Relaxed structures: K2Ti4O9

Hydrostatic pressure was applied to K2Ti4O9. The atoms and the lattice relaxed at each pressure.

K2Ti4O9 (C2/m), relaxed in r2SCAN+D3(BJ):
{"group": "C2/m", "cell": {"a": 18.131, "b": 3.765, "c": 11.99, "beta": 106.69}, "sites": [["K", "4i", 0.0243, 0, 0.3276], ["K", "4i", 0.0829, 0, 0.0827], ["O", "4i", 0.0299, 0.5, 0.8806], ["O", "4i", 0.081, 0.5, 0.6819], ["O", "4i", 0.1204, 0.5, 0.4602], ["O", "4i", 0.1485, 0, 0.856], ["O", "4i", 0.1608, 0.5, 0.2417], ["O", "4i", 0.1824, 0.5, 0.0261], ["O", "4i", 0.1905, 0, 0.6406], ["O", "4i", 0.2297, 0, 0.4214], ["O", "4i", 0.2316, 0.5, 0.7992], ["Ti", "4i", 0.1198, 0.5, 0.861], ["Ti", "4i", 0.1594, 0.5, 0.6231], ["Ti", "4i", 0.2027, 0.5, 0.3957], ["Ti", "4i", 0.2465, 0.5, 0.166]]}

K2Ti4O9 (C2/m), at 4 GPa, relaxed in HSE06:
{"group": "C2/m", "cell": {"a": 17.878, "b": 3.744, "c": 11.882, "beta": 106.64}, "sites": [["K", "4i", 0.0251, 0, 0.3293], ["K", "4i", 0.0823, 0, 0.0841], ["O", "4i", 0.0284, 0.5, 0.8804], ["O", "4i", 0.0795, 0.5, 0.6812], ["O", "4i", 0.1196, 0.5, 0.4601], ["O", "4i", 0.1475, 0, 0.856], ["O", "4i", 0.1604, 0.5, 0.2418], ["O", "4i", 0.1821, 0.5, 0.0262], ["O", "4i", 0.1899, 0, 0.6406], ["O", "4i", 0.2297, 0, 0.4213], ["O", "4i", 0.2311, 0.5, 0.7992], ["Ti", "4i", 0.1186, 0.5, 0.8608], ["Ti", "4i", 0.1587, 0.5, 0.6233], ["Ti", "4i", 0.2026, 0.5, 0.3957], ["Ti", "4i", 0.2468, 0.5, 0.1657]]}

K2Ti4O9 (C2/m), at 4 GPa, relaxed in PBEsol:
{"group": "C2/m", "cell": {"a": 17.642, "b": 3.749, "c": 11.844, "beta": 106.72}, "sites": [["K", "4i", 0.0269, 0, 0.3249], ["K", "4i", 0.0836, 0, 0.0812], ["O", "4i", 0.025, 0.5, 0.8816], ["O", "4i", 0.0763, 0.5, 0.6806], ["O", "4i", 0.1176, 0.5, 0.4585], ["O", "4i", 0.1446, 0, 0.8547], ["O", "4i", 0.1594, 0.5, 0.2399], ["O", "4i", 0.1827, 0.5, 0.0242], ["O", "4i", 0.1881, 0, 0.6396], ["O", "4i", 0.2292, 0, 0.4207], ["O", "4i", 0.2307, 0.5, 0.7986], ["Ti", "4i", 0.1166, 0.5, 0.8597], ["Ti", "4i", 0.1571, 0.5, 0.6223], ["Ti", "4i", 0.2026, 0.5, 0.3953], ["Ti", "4i", 0.2478, 0.5, 0.1661]]}

K2Ti4O9 (C2/m), at 4 GPa, relaxed in r2SCAN:
{"group": "C2/m", "cell": {"a": 17.715, "b": 3.755, "c": 11.904, "beta": 106.61}, "sites": [["K", "4i", 0.0274, 0, 0.3237], ["K", "4i", 0.0829, 0, 0.0817], ["O", "4i", 0.0257, 0.5, 0.8817], ["O", "4i", 0.0769, 0.5, 0.6816], ["O", "4i", 0.1179, 0.5, 0.4594], ["O", "4i", 0.1454, 0, 0.8555], ["O", "4i", 0.1593, 0.5, 0.2409], ["O", "4i", 0.1823, 0.5, 0.0251], ["O", "4i", 0.1886, 0, 0.6402], ["O", "4i", 0.2292, 0, 0.421], ["O", "4i", 0.2308, 0.5, 0.7991], ["Ti", "4i", 0.117, 0.5, 0.8605], ["Ti", "4i", 0.157, 0.5, 0.6226], ["Ti", "4i", 0.2024, 0.5, 0.3955], ["Ti", "4i", 0.2473, 0.5, 0.1658]]}

K2Ti4O9 (C2/m), at 4 GPa, relaxed in r2SCAN+D3(BJ):
{"group": "C2/m", "cell": {"a": 17.547, "b": 3.75, "c": 11.857, "beta": 106.64}, "sites": [["K", "4i", 0.0287, 0, 0.3218], ["K", "4i", 0.0832, 0, 0.0807], ["O", "4i", 0.024, 0.5, 0.8823], ["O", "4i", 0.0751, 0.5, 0.681], ["O", "4i", 0.1168, 0.5, 0.4586], ["O", "4i", 0.144, 0, 0.855], ["O", "4i", 0.1588, 0.5, 0.2403], ["O", "4i", 0.1825, 0.5, 0.0245], ["O", "4i", 0.1878, 0, 0.6399], ["O", "4i", 0.2291, 0, 0.4208], ["O", "4i", 0.2304, 0.5, 0.799], ["Ti", "4i", 0.1159, 0.5, 0.8601], ["Ti", "4i", 0.1559, 0.5, 0.622], ["Ti", "4i", 0.2023, 0.5, 0.3953], ["Ti", "4i", 0.2477, 0.5, 0.1658]]}

K2Ti4O9 (C2/m), at 8 GPa, relaxed in HSE06:
{"group": "C2/m", "cell": {"a": 17.401, "b": 3.731, "c": 11.761, "beta": 106.66}, "sites": [["K", "4i", 0.0287, 0, 0.3236], ["K", "4i", 0.0828, 0, 0.0819], ["O", "4i", 0.0234, 0.5, 0.8817], ["O", "4i", 0.0744, 0.5, 0.68], ["O", "4i", 0.1166, 0.5, 0.4584], ["O", "4i", 0.1436, 0, 0.8549], ["O", "4i", 0.1589, 0.5, 0.2403], ["O", "4i", 0.1824, 0.5, 0.0245], ["O", "4i", 0.1875, 0, 0.6398], ["O", "4i", 0.2292, 0, 0.4208], ["O", "4i", 0.2299, 0.5, 0.799], ["Ti", "4i", 0.1152, 0.5, 0.8597], ["Ti", "4i", 0.1557, 0.5, 0.6221], ["Ti", "4i", 0.2024, 0.5, 0.3952], ["Ti", "4i", 0.248, 0.5, 0.1655]]}

K2Ti4O9 (C2/m), at 8 GPa, relaxed in PBEsol:
{"group": "C2/m", "cell": {"a": 17.147, "b": 3.738, "c": 11.719, "beta": 106.76}, "sites": [["K", "4i", 0.0308, 0, 0.3189], ["K", "4i", 0.0845, 0, 0.0788], ["O", "4i", 0.0199, 0.5, 0.8831], ["O", "4i", 0.0708, 0.5, 0.6792], ["O", "4i", 0.1144, 0.5, 0.4565], ["O", "4i", 0.1404, 0, 0.8535], ["O", "4i", 0.1579, 0.5, 0.2383], ["O", "4i", 0.1832, 0.5, 0.0225], ["O", "4i", 0.1855, 0, 0.6387], ["O", "4i", 0.2286, 0, 0.4201], ["O", "4i", 0.2295, 0.5, 0.7983], ["Ti", "4i", 0.1132, 0.5, 0.8585], ["Ti", "4i", 0.1538, 0.5, 0.621], ["Ti", "4i", 0.2024, 0.5, 0.3949], ["Ti", "4i", 0.2491, 0.5, 0.166]]}

K2Ti4O9 (C2/m), at 8 GPa, relaxed in r2SCAN:
{"group": "C2/m", "cell": {"a": 17.249, "b": 3.744, "c": 11.782, "beta": 106.69}, "sites": [["K", "4i", 0.031, 0, 0.3183], ["K", "4i", 0.0837, 0, 0.0794], ["O", "4i", 0.021, 0.5, 0.883], ["O", "4i", 0.0717, 0.5, 0.68], ["O", "4i", 0.1149, 0.5, 0.4574], ["O", "4i", 0.1414, 0, 0.8542], ["O", "4i", 0.158, 0.5, 0.2393], ["O", "4i", 0.1829, 0.5, 0.0234], ["O", "4i", 0.1861, 0, 0.6392], ["O", "4i", 0.2287, 0, 0.4204], ["O", "4i", 0.2297, 0.5, 0.7988], ["Ti", "4i", 0.1138, 0.5, 0.8593], ["Ti", "4i", 0.1538, 0.5, 0.6212], ["Ti", "4i", 0.2023, 0.5, 0.3951], ["Ti", "4i", 0.2486, 0.5, 0.1658]]}

K2Ti4O9 (C2/m), at 8 GPa, relaxed in r2SCAN+D3(BJ):
{"group": "C2/m", "cell": {"a": 17.101, "b": 3.739, "c": 11.737, "beta": 106.74}, "sites": [["K", "4i", 0.0322, 0, 0.3162], ["K", "4i", 0.0842, 0, 0.0784], ["O", "4i", 0.0195, 0.5, 0.8835], ["O", "4i", 0.0699, 0.5, 0.6793], ["O", "4i", 0.1139, 0.5, 0.4565], ["O", "4i", 0.1401, 0, 0.8537], ["O", "4i", 0.1576, 0.5, 0.2387], ["O", "4i", 0.1831, 0.5, 0.0227], ["O", "4i", 0.1852, 0, 0.6388], ["O", "4i", 0.2286, 0, 0.4202], ["O", "4i", 0.2293, 0.5, 0.7986], ["Ti", "4i", 0.1127, 0.5, 0.8588], ["Ti", "4i", 0.1527, 0.5, 0.6206], ["Ti", "4i", 0.2022, 0.5, 0.3949], ["Ti", "4i", 0.249, 0.5, 0.1658]]}

K2Ti4O9 (C2/m), at 12 GPa, relaxed in HSE06:
{"group": "C2/m", "cell": {"a": 17.011, "b": 3.722, "c": 11.653, "beta": 106.75}, "sites": [["K", "4i", 0.0318, 0, 0.3183], ["K", "4i", 0.0839, 0, 0.0794], ["O", "4i", 0.0195, 0.5, 0.883], ["O", "4i", 0.0699, 0.5, 0.6786], ["O", "4i", 0.114, 0.5, 0.4565], ["O", "4i", 0.14, 0, 0.8537], ["O", "4i", 0.158, 0.5, 0.2388], ["O", "4i", 0.1831, 0.5, 0.0229], ["O", "4i", 0.1852, 0, 0.6388], ["O", "4i", 0.2288, 0, 0.4202], ["O", "4i", 0.2289, 0.5, 0.7986], ["Ti", "4i", 0.1124, 0.5, 0.8586], ["Ti", "4i", 0.1529, 0.5, 0.6208], ["Ti", "4i", 0.2023, 0.5, 0.3949], ["Ti", "4i", 0.2492, 0.5, 0.1655]]}

K2Ti4O9 (C2/m), at 12 GPa, relaxed in PBEsol:
{"group": "C2/m", "cell": {"a": 16.757, "b": 3.729, "c": 11.608, "beta": 106.88}, "sites": [["K", "4i", 0.0341, 0, 0.3137], ["K", "4i", 0.0856, 0, 0.0764], ["O", "4i", 0.0161, 0.5, 0.8845], ["O", "4i", 0.0661, 0.5, 0.6776], ["O", "4i", 0.1118, 0.5, 0.4545], ["O", "4i", 0.1367, 0, 0.8522], ["O", "4i", 0.1569, 0.5, 0.2368], ["O", "4i", 0.183, 0, 0.6375], ["O", "4i", 0.1841, 0.5, 0.0207], ["O", "4i", 0.2282, 0, 0.4194], ["O", "4i", 0.2285, 0.5, 0.7979], ["Ti", "4i", 0.1104, 0.5, 0.8573], ["Ti", "4i", 0.1509, 0.5, 0.6196], ["Ti", "4i", 0.2025, 0.5, 0.3947], ["Ti", "4i", 0.2496, 0, 0.834]]}

K2Ti4O9 (C2/m), at 12 GPa, relaxed in r2SCAN:
{"group": "C2/m", "cell": {"a": 16.876, "b": 3.735, "c": 11.673, "beta": 106.83}, "sites": [["K", "4i", 0.034, 0, 0.3134], ["K", "4i", 0.0849, 0, 0.077], ["O", "4i", 0.0173, 0.5, 0.8844], ["O", "4i", 0.0672, 0.5, 0.6784], ["O", "4i", 0.1124, 0.5, 0.4553], ["O", "4i", 0.1379, 0, 0.8529], ["O", "4i", 0.1571, 0.5, 0.2378], ["O", "4i", 0.1837, 0.5, 0.0217], ["O", "4i", 0.1837, 0, 0.6381], ["O", "4i", 0.2284, 0, 0.4198], ["O", "4i", 0.2286, 0.5, 0.7983], ["Ti", "4i", 0.1111, 0.5, 0.8581], ["Ti", "4i", 0.1511, 0.5, 0.6198], ["Ti", "4i", 0.2023, 0.5, 0.3948], ["Ti", "4i", 0.2498, 0.5, 0.1658]]}

K2Ti4O9 (C2/m), at 12 GPa, relaxed in r2SCAN+D3(BJ):
{"group": "C2/m", "cell": {"a": 16.753, "b": 3.73, "c": 11.629, "beta": 106.91}, "sites": [["K", "4i", 0.035, 0, 0.3117], ["K", "4i", 0.0853, 0, 0.0762], ["O", "4i", 0.0161, 0.5, 0.8846], ["O", "4i", 0.0656, 0.5, 0.6776], ["O", "4i", 0.1115, 0.5, 0.4544], ["O", "4i", 0.1367, 0, 0.8524], ["O", "4i", 0.1568, 0.5, 0.2371], ["O", "4i", 0.1829, 0, 0.6376], ["O", "4i", 0.184, 0.5, 0.021], ["O", "4i", 0.2282, 0.5, 0.7981], ["O", "4i", 0.2282, 0, 0.4195], ["Ti", "4i", 0.1101, 0.5, 0.8576], ["Ti", "4i", 0.1501, 0.5, 0.6192], ["Ti", "4i", 0.2023, 0.5, 0.3946], ["Ti", "4i", 0.2497, 0, 0.8342]]}

K2Ti4O9 (C2/m), at 16 GPa, relaxed in HSE06:
{"group": "C2/m", "cell": {"a": 16.694, "b": 3.713, "c": 11.555, "beta": 106.89}, "sites": [["K", "4i", 0.0344, 0, 0.3138], ["K", "4i", 0.085, 0, 0.0772], ["O", "4i", 0.0163, 0.5, 0.884], ["O", "4i", 0.066, 0.5, 0.677], ["O", "4i", 0.1119, 0.5, 0.4545], ["O", "4i", 0.1369, 0, 0.8525], ["O", "4i", 0.1573, 0.5, 0.2373], ["O", "4i", 0.1831, 0, 0.6377], ["O", "4i", 0.1839, 0.5, 0.0212], ["O", "4i", 0.2279, 0.5, 0.7982], ["O", "4i", 0.2285, 0, 0.4197], ["Ti", "4i", 0.11, 0.5, 0.8574], ["Ti", "4i", 0.1504, 0.5, 0.6195], ["Ti", "4i", 0.2024, 0.5, 0.3946], ["Ti", "4i", 0.2496, 0, 0.8345]]}

K2Ti4O9 (C2/m), at 16 GPa, relaxed in PBEsol:
{"group": "C2/m", "cell": {"a": 16.448, "b": 3.72, "c": 11.508, "beta": 107.0}, "sites": [["K", "4i", 0.0367, 0, 0.3096], ["K", "4i", 0.0867, 0, 0.0743], ["O", "4i", 0.0131, 0.5, 0.8857], ["O", "4i", 0.0621, 0.5, 0.676], ["O", "4i", 0.1097, 0.5, 0.4526], ["O", "4i", 0.1336, 0, 0.8509], ["O", "4i", 0.1563, 0.5, 0.2354], ["O", "4i", 0.1808, 0, 0.6364], ["O", "4i", 0.1849, 0.5, 0.0191], ["O", "4i", 0.2277, 0.5, 0.7974], ["O", "4i", 0.2278, 0, 0.4188], ["Ti", "4i", 0.1081, 0.5, 0.8562], ["Ti", "4i", 0.1486, 0.5, 0.6184], ["Ti", "4i", 0.2026, 0.5, 0.3944], ["Ti", "4i", 0.2484, 0, 0.834]]}

K2Ti4O9 (C2/m), at 16 GPa, relaxed in r2SCAN:
{"group": "C2/m", "cell": {"a": 16.578, "b": 3.726, "c": 11.574, "beta": 106.98}, "sites": [["K", "4i", 0.0364, 0, 0.3096], ["K", "4i", 0.086, 0, 0.0751], ["O", "4i", 0.0144, 0.5, 0.8854], ["O", "4i", 0.0635, 0.5, 0.6768], ["O", "4i", 0.1104, 0.5, 0.4534], ["O", "4i", 0.1349, 0, 0.8517], ["O", "4i", 0.1565, 0.5, 0.2363], ["O", "4i", 0.1817, 0, 0.637], ["O", "4i", 0.1845, 0.5, 0.0201], ["O", "4i", 0.2278, 0.5, 0.7978], ["O", "4i", 0.228, 0, 0.4192], ["Ti", "4i", 0.1088, 0.5, 0.857], ["Ti", "4i", 0.1488, 0.5, 0.6185], ["Ti", "4i", 0.2024, 0.5, 0.3945], ["Ti", "4i", 0.249, 0, 0.8342]]}

K2Ti4O9 (C2/m), at 16 GPa, relaxed in r2SCAN+D3(BJ):
{"group": "C2/m", "cell": {"a": 16.471, "b": 3.722, "c": 11.532, "beta": 107.05}, "sites": [["K", "4i", 0.0373, 0, 0.3085], ["K", "4i", 0.0864, 0, 0.0744], ["O", "4i", 0.0134, 0.5, 0.8859], ["O", "4i", 0.062, 0.5, 0.676], ["O", "4i", 0.1097, 0.5, 0.4526], ["O", "4i", 0.1338, 0, 0.8511], ["O", "4i", 0.1564, 0.5, 0.2356], ["O", "4i", 0.1809, 0, 0.6365], ["O", "4i", 0.1848, 0.5, 0.0194], ["O", "4i", 0.2275, 0.5, 0.7976], ["O", "4i", 0.228, 0, 0.419], ["Ti", "4i", 0.108, 0.5, 0.8565], ["Ti", "4i", 0.148, 0.5, 0.618], ["Ti", "4i", 0.2025, 0.5, 0.3943], ["Ti", "4i", 0.2486, 0, 0.8343]]}
